Relaxed structures: TbNiSb

In TbNiSb, every Tb atom was replaced by Y, Dy or Er. Each began in the structure of TbNiSb, and the atoms and the lattice relaxed within its symmetry.

TbNiSb (F-43m), spin-polarized, relaxed in LDA (VASP):
{"group": "F-43m", "cell": {"a": 6.218}, "sites": [["Ni", "4c", 0.25, 0.25, 0.25], ["Sb", "4a", 0, 0, 0], ["Tb", "4b", 0, 0, 0.5]]}

YNiSb (F-43m), relaxed in LDA (VASP):
{"group": "F-43m", "cell": {"a": 6.22}, "sites": [["Ni", "4c", 0.25, 0.25, 0.25], ["Sb", "4a", 0, 0, 0], ["Y", "4b", 0, 0, 0.5]]}

DyNiSb (F-43m), spin-polarized, relaxed in LDA (VASP):
{"group": "F-43m", "cell": {"a": 6.209}, "sites": [["Dy", "4b", 0, 0, 0.5], ["Ni", "4c", 0.25, 0.25, 0.25], ["Sb", "4a", 0, 0, 0]]}

ErNiSb (F-43m), spin-polarized, relaxed in LDA (VASP):
{"group": "F-43m", "cell": {"a": 6.197}, "sites": [["Er", "4b", 0, 0, 0.5], ["Ni", "4c", 0.25, 0.25, 0.25], ["Sb", "4a", 0, 0, 0]]}
